Relaxed structures: MgNb2O5

Films of MgNb2O5 with (001) faces were cut to different thicknesses. Each has the bulk's composition, and bare surfaces. The in-plane lattice was held at the bulk's, and all atoms relaxed.

The (001) surface of MgNb2O5 (Cmcm), 4.9 Å film, relaxed in PBEsol (VASP):
8
Lattice="5.7315 0.0007 0 -1.2007 3.5096 0 0 0 16.4978" pbc="T T F"
O 1.045 2.318 6.458
O 4.041 3.343 6.748
Nb 1.201 0.411 6.842
O 2.649 0.906 8.249
Mg 2.838 2.931 8.249
Nb 1.201 0.411 9.656
O 4.041 3.343 9.75
O 1.045 2.318 10.04

The (001) surface of MgNb2O5 (Cmcm), 9.8 Å film, relaxed in PBEsol (VASP):
16
Lattice="5.7315 0.0007 0 -1.2007 3.5096 0 0 0 21.3864" pbc="T T F"
O 1.194 2.369 6.594
O 4.125 3.371 6.733
Nb 1.281 0.438 6.924
Mg 2.82 2.925 8.091
O 2.669 0.913 8.346
O 3.987 3.324 9.648
Nb 1.304 0.446 9.86
O 1.238 2.384 10.092
O 3.292 1.126 11.294
Nb 3.227 3.064 11.526
O 0.543 0.186 11.738
O 1.862 2.597 13.04
Mg 1.711 0.585 13.295
Nb 3.25 3.072 14.462
O 0.406 0.139 14.653
O 3.336 1.141 14.792

The (001) surface of MgNb2O5 (Cmcm), 14.7 Å film, relaxed in PBEsol (VASP):
24
Lattice="5.7315 0.0007 0 -1.2007 3.5096 0 0 0 26.275" pbc="T T F"
O 1.23 2.381 6.498
O 4.112 3.367 6.581
Nb 1.247 0.426 6.896
Mg 2.788 2.914 7.889
O 2.674 0.915 8.325
O 3.893 3.292 9.501
Nb 1.278 0.437 9.698
O 1.2 2.371 10.199
O 3.168 1.084 11.295
Nb 3.184 3.05 11.293
O 0.348 0.119 11.792
Mg 1.859 0.636 13.137
O 2.203 2.714 13.137
O 0.348 0.119 14.483
O 3.168 1.084 14.98
Nb 3.184 3.05 14.982
O 1.2 2.371 16.076
Nb 1.278 0.437 16.577
O 3.893 3.292 16.774
O 2.674 0.915 17.95
Mg 2.788 2.914 18.386
Nb 1.247 0.426 19.379
O 4.112 3.367 19.694
O 1.23 2.381 19.777
